Relaxed structures: Pd

One point defect at a time was put into pure Pd: Pd vacancy; N interstitial. The perfect cell has 27 atoms. Its lattice was held, and the atoms relaxed.

A neutral Pd vacancy in Pd (Fm-3m), 27-atom cell, relaxed in PBE (VASP):
{"group": "Fm-3m", "cell": {"a": 11.82}, "sites": [["Pd", "24e", 0, 0, 0.3329], ["Pd", "32f", 0.1666, 0.1666, 0.3334], ["Pd", "48h", 0, 0.1642, 0.1642]]}

A neutral N interstitial in Pd (Fm-3m), 27-atom cell, relaxed in PBE (VASP):
{"group": "Fm-3m", "cell": {"a": 11.82}, "sites": [["N", "4b", 0, 0, 0.5], ["Pd", "4a", 0, 0, 0], ["Pd", "24e", 0, 0, 0.3288], ["Pd", "32f", 0.1679, 0.1679, 0.3321], ["Pd", "48h", 0, 0.1666, 0.1666]]}
